ZrNiPt7 (Fmm2)

ZrNiPt7 was derived from TiPt8 (I4/mmm) by replacing Ti by Zr, then replacing 12.5% of the Pt by Ni in an ordered pattern.

We optimised the atoms and lattice with plane-wave r2SCAN in VASP, keeping the symmetry. We then ran N12 (VASP) on the result. For comparison we relaxed it with PBEsol (Quantum ESPRESSO) and the machine-learned potential SevenNet-0.

Computing times, on virtual CPUs of a shared AMD EPYC server
Method | k-points | One run
r2SCAN (VASP) | 9×9×9 | not given
PBEsol (Quantum ESPRESSO) | 9×9×9 | 9.5 min on 16 CPUs
N12 (VASP) | 9×9×9 | not given
SevenNet-0 | n/a | under 1 s on 1 CPU
PBEsol+DMFT (w2dynamics) | 10×10×10 | not given
One run is the wall time to compute the 9-atom cell from scratch, at fixed geometry with those k-points, plus any analysis of its bands, orbitals and charges, which differs between methods. DMFT's k-points and times are for primitive cells, which can have fewer atoms, and one run covers its bands and all the iterations of its loop.

r2SCAN tends to overstate a metal's moments. N12 is a nonseparable gradient functional of the Minnesota family, fitted to molecules and solids. The density of states is a broadened average over interpolated bands, and can be 20% or more from the value at the Fermi level itself. The spins were started parallel, and another order may lie lower.

Orthorhombic, Fmm2 (No. 42), with a = 3.935 Å, b = 11.896 Å, c = 11.800 Å
Zr 4a (0, 0, 0.0004)
Ni 4a (0, 0, 0.3305)
Pt 4a (0, 0, 0.6689), 8c (0, 0.1625, 0.4973), 8c (0, 0.1653, 0.1684), 8c (0, 0.3388, 0.3344)

Property | Method and value
Formation energy (eV/atom) | r2SCAN gives −0.532, PBEsol gives −0.489, SevenNet-0 gives −0.448
Spin moment per atom (μB) | r2SCAN gives 0.17, PBEsol gives 0.06, N12 gives 0.06
Volume per atom (Å³) | r2SCAN gives 15.34, PBEsol gives 14.93, SevenNet-0 gives 15.72
Bulk modulus (GPa) | SevenNet-0 gives 218
Density of states within 0.4 eV of E_F (states/eV per atom) | r2SCAN gives 0.74, PBEsol gives 0.90, N12 gives 0.95

It has no band gap in r2SCAN, and the states at the Fermi level are mainly Pt d and Ni d. Dynamical mean-field theory (PBEsol+DMFT in w2dynamics; U = 8.5 eV and J = 0.93 eV on Ni d) describes the paramagnet at 600 K. Such results depend on U and J. The paramagnet is a Fermi liquid. It has a mass enhancement of 1.4 and no large unscreened d moment.

At 0 K, SevenNet-0 finds no imaginary vibration in a supercell of 72 atoms. Its r2SCAN energy of mixing from ZrPt8 and ZrNi8 in the I4/mmm structure is −36 meV/atom.